Sr2RuNbO6 (P4/mmm)

The starting structure is that of SrRuO3 (Pm-3m), with 1/2 of the Ru replaced by Nb in one ordered arrangement.

The geometry is from PBE (VASP, 520 eV cutoff) under symmetry constraints. Values from the machine-learned potential SevenNet-0 follow a separate relaxation.

Computing times, on virtual CPUs of a shared server
Method | k-points | One run
PBE (VASP) | 8×8×4 | 4.5 min on 2 CPUs
SevenNet-0 | n/a | under 1 s on 1 CPU
One run is the wall time to compute the 10-atom cell from scratch, at fixed geometry with those k-points, plus any analysis of its bands, orbitals and charges, which differs between methods.

A machine-learned potential finds that this structure, once disturbed, distorts and gains at least 13 meV per atom. The density of states is a broadened average over interpolated bands, and can be 20% or more from the value at the Fermi level itself. PBE often misses the gap of magnetic compounds like this one. Bulk Sr2RuNbO6 was computed with parallel spins. At its relaxed geometry under PBE, one antiparallel start ends about 40 meV per magnetic atom higher, and no other order was tried. The k-mesh alone can make changes of about 3% in the density of states, so its trend here is hardly resolved.

The crystal is tetragonal, P4/mmm (No. 123), with a = 4.033 Å, c = 7.974 Å. Its sites are O 2f (0, 1/2, 0), 2g (0, 0, 0.245), 2e (0, 1/2, 1/2); Sr 2h (1/2, 1/2, 0.273); Nb 1a (0, 0, 0); Ru 1b (0, 0, 1/2).

At 0 K, SevenNet-0 finds it unstable, with imaginary vibration in a supercell of 40 atoms (down to 163i cm⁻¹).

Property | PBE | SevenNet-0
Formation energy (eV/atom) | −2.414 | −2.356
Spin moment per atom (μB) | 0.12 | n/a
Volume per atom (Å³) | 12.97 | 13.23
Bulk modulus (GPa) | n/a | 158
Density of states at E_F (states/eV per atom) | 0.25 | n/a

It has no band gap in PBE, and the states at the Fermi level are mainly Ru d.